Relaxed structures: LaScO3

In LaScO3, every Sc atom was replaced by Al or Lu. Each began in the structure of LaScO3, and the atoms and the lattice relaxed within its symmetry.

LaLuO3 (P3m1), held on the lattice of LaScO3, relaxed in r2SCAN (VASP):
{"group": "P3m1", "cell": {"a": 3.697, "c": 5.865}, "sites": [["La", "1c", "2/3", "1/3", 0.2271], ["Lu", "1a", 0, 0, 0.7398], ["O", "1a", 0, 0, 0.3721], ["O", "1b", "1/3", "2/3", 0.992], ["O", "1c", "2/3", "1/3", 0.669]]}

LaLuO3 (P3m1), held on the lattice of LaScO3, relaxed in PBEsol (VASP):
{"group": "P3m1", "cell": {"a": 3.679, "c": 5.78}, "sites": [["La", "1c", "2/3", "1/3", 0.2258], ["Lu", "1a", 0, 0, 0.7399], ["O", "1a", 0, 0, 0.371], ["O", "1b", "1/3", "2/3", 0.9935], ["O", "1c", "2/3", "1/3", 0.6698]]}
